Crystal record: Ti2Co3Ni4Al5 (P4mm)

The starting structure is that of NiAl (Pm-3m), with 3/7 of the Ni replaced by Co and 2/7 of the Al replaced by Ti in one ordered arrangement.

Method
r2SCAN: meta-GGA DFT (our DFT code), gave the structure
PBEsol: plane-wave DFT (our DFT code), relaxed for itself
PBEsol+SOC: plane-wave DFT (VASP), at the r2SCAN geometry

Computing times, on virtual CPUs of a shared AMD EPYC server
Method | k-points | One run
r2SCAN (our DFT code) | 11×11×2 | 1.9 min on 1 CPU
r2SCAN (VASP) | 11×11×2 | not given
PBEsol (our DFT code) | 11×11×2 | 73 s on 1 CPU
PBEsol+SOC (VASP) | 11×11×2 | not given
rSCAN (VASP) | 11×11×2 | not given
HSE06 (our DFT code) | 10×10×2 | 87 s on 8 CPUs
One run is the wall time to compute the 14-atom cell from scratch, at fixed geometry with those k-points, plus any analysis of its bands, orbitals and charges, which differs between methods.

The properties listed below are for a state with no moment on Co or Ni. The density of states is a broadened average over interpolated bands, and can be 20% or more from the value at the Fermi level itself.

Properties
Property | Method and value
Formation energy (eV/atom) | r2SCAN gives −0.538, PBEsol gives −0.578
Bulk modulus (GPa) | PBEsol gives 181
Density of states within 0.4 eV of E_F (states/eV per atom) | r2SCAN gives 0.65, PBEsol gives 0.70, PBEsol+SOC gives 0.71
Shear modulus (GPa) | PBEsol gives 78

The hybrid HSE06 in our DFT code disagrees on the density of states within 0.4 eV of E_F, giving 0.39 states/eV per atom.

Stability
At 0 K, PBEsol finds no imaginary vibration at the zone centre.

Structure
data_Ti2Co3Ni4Al5
_symmetry_space_group_name_H-M 'P4mm'
_symmetry_Int_Tables_number 99
_cell_length_a 2.816
_cell_length_b 2.816
_cell_length_c 21.146
_cell_angle_alpha 90
_cell_angle_beta 90
_cell_angle_gamma 90
loop_
_atom_site_label
_atom_site_fract_x
_atom_site_fract_y
_atom_site_fract_z
Al1 0.5 0.5 0.0678
Al2 0.5 0.5 0.2027
Al3 0.5 0.5 0.5019
Al4 0.5 0.5 0.7947
Al5 0.5 0.5 0.9333
Ti1 0.5 0.5 0.3521
Ti2 0.5 0.5 0.6455
Co1 0 0 0.0002
Co2 0 0 0.1345
Co3 0 0 0.5722
Ni1 0 0 0.271
Ni2 0 0 0.4325
Ni3 0 0 0.726
Ni4 0 0 0.8654